Li6F5Br (P2/m)

Li6F5Br was modelled from Li6F5Cl (P2/m; itself made from LiF by substitution) by replacing Cl by Br.

VASP relaxed the cell in PBE, with PBE PAW potentials (Li_sv, F, Br), a 520 eV cutoff, Gaussian smearing of 0.02 eV. That geometry also served for the hybrid HSE06 (VASP). A copy was also relaxed with the machine-learned potential PET-MAD-S 1.6.

Computing times, on virtual CPUs of a shared server
Method | k-points | One run
PBE (VASP) | 5×9×4 | 3.6 min on 4 CPUs
HSE06 (VASP) | 3×5×2 | 5.7 min on 6 CPUs
PET-MAD-S 1.6 | n/a | under 1 s on 1 CPU
One run is the wall time to compute the 12-atom cell from scratch, at fixed geometry with those k-points, plus any analysis of its bands, orbitals and charges, which differs between methods.

A machine-learned potential finds that this structure, once disturbed, distorts and gains at least 44 meV per atom. The formation energy's elemental references include the Br2 molecule.

Monoclinic, P2/m (No. 10), with a = 6.159 Å, b = 3.047 Å, c = 7.306 Å, β = 97.4°
Li 2m (0.293, 0, 0.163), 1g (1/2, 0, 1/2), 2n (0.674, 1/2, 0.210), 1f (0, 1/2, 1/2)
F 2m (0.199, 0, 0.619), 1d (1/2, 0, 0), 2n (0.402, 1/2, 0.317)
Br 1b (0, 1/2, 0)

At 0 K, PET-MAD-S 1.6 finds it unstable, with imaginary vibration at the zone centre (down to 73i cm⁻¹).

Property | Method and value
Band gap (eV) | PBE gives 3.19, HSE06 gives 4.43
Formation energy (eV/atom) | PBE gives −2.626, PET-MAD-S 1.6 gives −2.831
Volume per atom (Å³) | PBE gives 11.33, PET-MAD-S 1.6 gives 10.86
Bulk modulus (GPa) | PET-MAD-S 1.6 gives 43
Harmonic-mean electron mass (m_e) | PBE gives 0.723

In PBE the gap is direct; the valence edge is mainly Br p.